Crystal record: Na2TlInCl4 (Imma)

This crystal was derived from Na2TlInBr4 (P2/m) by rearranging the Na and Tl atoms into a pattern of space group C2/m, then replacing Br by Cl.

VASP relaxed the cell in HSE06, with PBE PAW potentials (Na_pv, Cl, In_d, Tl_d), a 450 eV cutoff, Gaussian smearing of 0.02 eV, 25% exact exchange screened at 0.2 1/Å, and energies, forces and stresses corrected to twice the k-points along each axis by r2SCAN's change. A copy was also relaxed with r2SCAN (VASP).

Computing times, on virtual CPUs of a shared Intel Xeon server
Method | k-points | One run
HSE06 (VASP) | 2×2×2 | 5.8 min on 16 CPUs
r2SCAN (VASP) | 4×4×4 | 4.1 min on 6 CPUs
mTASK (VASP) | 4×4×4 | 23 min on 4 CPUs
One run is the wall time to compute the 16-atom cell from scratch, at fixed geometry with those k-points, plus any analysis of its bands, orbitals and charges, which differs between methods. Semilocal runs correct the energies, forces and stresses of HSE06 (VASP) for a coarse k-mesh, and a single run's time leaves them out.

Spin-orbit coupling is left out of the properties listed below, though the crystal holds Tl. The HSE06 k-mesh is coarse, which can put its gap about 0.05 eV off.

The crystal is orthorhombic (Imma). Its primitive cell in extended XYZ format, in Å:
16
Lattice="-7.4532 4.2905 -0.0099 -7.4532 -4.2905 -0.0099 4.9758 0 7.0394" pbc="T T T"
Na 0 0 0
Na -7.453 0 -0.01
Na -3.727 -2.145 -0.005
Na -1.239 -2.145 3.515
Tl -3.727 2.145 -0.005
Tl -1.239 2.145 3.515
Cl -0.11 -0.217 5.356
Cl -7.564 0.217 5.346
Cl -9.82 0.217 1.663
Cl -2.367 -0.217 1.673
Cl -6.201 -2.145 1.488
Cl -6.459 2.145 1.671
Cl -3.472 -2.145 5.349
Cl -3.73 2.145 5.532
In 2.488 0 3.52
In -4.965 0 3.51

Property | HSE06 | r2SCAN
Band gap (eV) | 3.25 | 2.61
Formation energy (eV/atom) | −1.403 | −1.536
Volume per atom (Å³) | 28.11 | 27.10

In HSE06 the gap is indirect; the valence edge is mainly In s and Cl p; the conduction edge is mainly In p, Tl p and Cl p. mTASK in the program VASP disagrees on the band gap, giving 4.33 eV. The hybrid M11 in the program VASP has no result, as it failed a test of convergence.

At 0 K, the machine-learned potential PET-MAD-S 1.6 finds no imaginary vibration at the zone centre.